Computed properties of LiNd2AgAs4 (P-4m2)

The starting structure is that of NdAgAs2 (P4/nmm), with half of the Ag replaced by Li in one ordered arrangement.

Method
PBE: plane-wave DFT (VASP), gave the structure
PET-OMat-S: machine-learned potential, relaxed for itself

Computing times, on virtual CPUs of a shared server
Method | k-points | One run
PBE (VASP) | 9×9×3 | 3.6 min on 8 CPUs
PET-OMat-S | n/a | under 1 s on 1 CPU
One run is the wall time to compute the 8-atom cell from scratch, at fixed geometry with those k-points, plus any analysis of its bands, orbitals and charges, which differs between methods.

A machine-learned potential finds that this structure, once disturbed, distorts and gains at least 6 meV per atom. The density of states is a broadened average over interpolated bands, and can be 20% or more from the value at the Fermi level itself. The orbitals' densities at the program's own Fermi level add up to more than the PBE density of states. Two such values in three are over 10% too low, and some by half. PBE: Without U the 4f levels lie too near the Fermi level. The spins were started parallel, and another order may lie lower.

Structure
data_LiNd2AgAs4
_symmetry_space_group_name_H-M 'P-4m2'
_symmetry_Int_Tables_number 115
_cell_length_a 4.015
_cell_length_b 4.015
_cell_length_c 10.527
_cell_angle_alpha 90
_cell_angle_beta 90
_cell_angle_gamma 90
loop_
_atom_site_label
_atom_site_fract_x
_atom_site_fract_y
_atom_site_fract_z
Li1 0.5 0.5 0
As1 0.5 0 0.1695
As2 0.5 0.5 0.5
As3 0 0 0.5
Ag1 0 0 0
Nd1 0 0.5 0.271

Properties
Property | PBE | PET-OMat-S
Formation energy (eV/atom) | −0.901 | −0.909
Spin moment per atom (μB) | 0.75 | n/a
Volume per atom (Å³) | 21.21 | 21.46
Density of states at E_F (states/eV per atom) | 0.62 | n/a

It has no band gap in PBE, and the states at the Fermi level are mainly Nd f.

Stability
At 0 K, PET-OMat-S finds it unstable, with imaginary vibration at the zone centre (down to 110i cm⁻¹).